Tetragonal Pd6Si from first principles

This crystal was modelled from Au6Si (P4/mmm) by replacing Au by Pd.

PBEsol: plane-wave DFT (our DFT code), gave the structure
PET-OMat-S: machine-learned potential, relaxed for itself
r2SCAN: meta-GGA DFT (our DFT code), relaxed for itself
LDA: plane-wave DFT (VASP), relaxed for itself

Computing times, on virtual CPUs of a shared AMD EPYC server
Method | k-points | One run
PBEsol (our DFT code) | 10×10×6 | 50 s on 1 CPU
LDA (VASP) | 10×10×6 | not given
r2SCAN (our DFT code) | 10×10×6 | 44 s on 1 CPU
PET-OMat-S | n/a | under 1 s on 1 CPU
One run is the wall time to compute the 7-atom cell from scratch, at fixed geometry with those k-points, plus any analysis of its bands, orbitals and charges, which differs between methods.

The density of states is a broadened average over interpolated bands, and can be 20% or more from the value at the Fermi level itself.

The crystal is tetragonal (P4/mmm). Its primitive cell in fractional coordinates:
a, b, c = 3.89, 3.89, 6.829 Å; α, β, γ = 90°, 90°, 90°
Si 0 0 0.5
Pd 0 0 0
Pd 0.5 0.5 0
Pd 0 0.5 0.2932
Pd 0 0.5 0.7068
Pd 0.5 0 0.2932
Pd 0.5 0 0.7068

Formation energy (eV/atom): PBEsol gives −0.356, PET-OMat-S gives −0.347, r2SCAN gives −0.360, LDA gives −0.350
Volume per atom (Å³): PBEsol gives 14.76, PET-OMat-S gives 15.43, r2SCAN gives 15.07, LDA gives 14.44
Bulk modulus (GPa): PBEsol gives 193, PET-OMat-S gives 156, r2SCAN gives 178
Density of states at E_F (states/eV per atom): PBEsol gives 0.61, r2SCAN gives 0.49, LDA gives 0.61
Shear modulus (GPa): PBEsol gives 62, PET-OMat-S gives 47, r2SCAN gives 57
Debye temperature from elasticity (K): PBEsol gives 329, PET-OMat-S gives 288, r2SCAN gives 315
Highest phonon at Γ (cm⁻¹): PBEsol gives 367, PET-OMat-S gives 348, r2SCAN gives 363

It has no band gap in PBEsol, and the states at the Fermi level are mainly Pd d.

At 0 K, PBEsol finds no imaginary vibration at the zone centre.